Hexagonal Tm5V21B4 from first principles

The starting structure is that of Nd5Co21B4 (P6/mmm), with Nd replaced by Tm, and Co replaced by V.

VASP relaxed the atoms and the lattice in PBE, with PBE PAW potentials (B, V_pv, Tm_3), a 520 eV cutoff, Gaussian smearing of 0.1 eV and 6×6×2 k-points along the computed cell's own vectors. The spins are collinear and spin–orbit coupling is left out, so no moment has an orbital part. An atom's moment is the part within a sphere round it, so the atoms' moments needn't add up to the cell's.

Computing times, on virtual CPUs of a shared Intel Xeon server
Method | k-points | Work | Runs | Total CPU time
PBE (VASP) | 6×6×2 | 1 cell of 30 atoms, relaxed | 2 | 4.7 h
A total includes any relaxation, mostly from another method's geometry, and further runs for band edges, spin states, other properties or references, whose cells and meshes can differ.

The 4f electrons of Tm are frozen in the core, as in Tm³⁺, so no computed moment includes theirs. By Hund's rules the free ion has 7 μB, from spin and orbit together, and a crystal's field can lower that. The PBE formation energy is against the pure elements, each relaxed by the same method, and has no fitted corrections. In a test on known compounds, such values lay typically 0.05 eV per atom from measured enthalpies, and over 0.18 in one case of ten. It doesn't show whether the crystal is stable against other compounds.

The crystal is hexagonal, P6/mmm (No. 191), with a = 5.432 Å, c = 17.906 Å. These and the sites are of the conventional cell, and the computed one has 30 atoms.

Element | Site | Position | Spin moment in PBE, without the 4f electrons of Tm (μB)
B | 4h | 1/3, 2/3, 0.3041 | 0.00
V | 2d | 1/3, 2/3, 1/2 | 0.00
V | 4h | 1/3, 2/3, 0.1078 | 0.00
V | 6i | 0, 1/2, 0.2169 | 0.00
V | 6i | 0, 1/2, 0.3915 | 0.00
V | 3f | 0, 1/2, 0 | 0.01
Tm | 1b | 0, 0, 1/2 | 0.00
Tm | 2e | 0, 0, 0.1095 | 0.00
Tm | 2e | 0, 0, 0.3047 | 0.00

Net spin moment of the 30-atom cell, without the 4f electrons of Tm: PBE gives 0.08 μB
Formation energy: PBE gives 0.018 eV/atom
Volume: PBE gives 15.25 Å³ per atom

In PBE the state given has no atom with a moment of 0.1 μB or more, and no gap or one of under 0.1 eV. Its spins started with sizes of 2.5 μB on V. The crystal was relaxed from a start with parallel spins. No antiparallel start was tried, and one might keep its moments. The relaxation kept the symmetry of the atoms and their starting spins. Any distortions of under 0.02 Å were then averaged out.